Trigonal TaMoCo from first principles

This crystal was modelled from WMoCo (P3m1; itself made from Mo by substitution) by replacing W by Ta.

Method
VASP relaxed the cell in r2SCAN, with PBE PAW potentials (Co, Mo_sv, Ta_pv), a 450 eV cutoff, Gaussian smearing of 0.1 eV. A copy was also relaxed with PBEsol (VASP) and the machine-learned potential MACE-MPA-0.

Computing times, on virtual CPUs of a shared Intel Xeon server
Method | k-points | One run
r2SCAN (VASP) | 17×17×6 | not given
r2SCAN (GPAW) | 17×17×6 | 3.1 min on 8 CPUs
PBEsol (VASP) | 17×17×6 | not given
rSCAN (VASP) | 17×17×6 | not given
mBEEF (VASP) | 17×17×6 | not given
MACE-MPA-0 | n/a | 1.3 s on 1 CPU
PBEsol+DMFT (w2dynamics) | 26×26×10 | not given
One run is the wall time to compute the 3-atom cell from scratch, at fixed geometry with those k-points, plus any analysis of its bands, orbitals and charges, which differs between methods. DMFT's k-points and times are for primitive cells, which can have fewer atoms, and one run covers its bands and all the iterations of its loop.

A machine-learned potential finds that this structure, once disturbed, distorts and gains at least 274 meV per atom. r2SCAN tends to overstate a metal's moments. The density of states is a broadened average over interpolated bands, and can be 20% or more from the value at the Fermi level itself. Bulk TaMoCo was computed with parallel spins. At its relaxed geometry under PBEsol, the lower of two antiparallel starts ends within 15 meV per magnetic atom, so the true order is left open. That test may not hold for r2SCAN, which finds much larger moments.

Properties
Property | r2SCAN | PBEsol | MACE-MPA-0
Formation energy (eV/atom) | 0.333 | 0.274 | 0.260
Spin moment per atom (μB) | 0.50 | 0.18 | n/a
Volume per atom (Å³) | 15.24 | 14.61 | 15.00
Density of states at E_F (states/eV per atom) | 0.84 | 1.17 | n/a

It has no band gap in r2SCAN, and the states at the Fermi level are mainly Mo d, Co d and Ta d. RPA@PBEsol in the program VASP has no result, as its orbitals don't keep the cell's spin state. Dynamical mean-field theory (PBEsol+DMFT in w2dynamics; U = 7.3 eV and J = 0.88 eV on Co d; U = 3.2 eV and J = 0.53 eV on Mo d) describes the paramagnet at 600 K. Such results depend on U and J. The paramagnet is a Fermi liquid. It has a mass enhancement of 1.5 and no large unscreened d moment.

Stability
At 0 K, MACE-MPA-0 finds it unstable against strain. In r2SCAN it is unstable against its elements.

Structure
The crystal is trigonal (P3m1). Its primitive cell in POSCAR format:
TaMoCo
1.0
2.767 0 0
-1.3835 2.3963 0
0 0 6.8936
Co Mo Ta
1 1 1
Direct
0.6667 0.3333 0.3386
0.3333 0.6667 0.6475
0 0 0.0139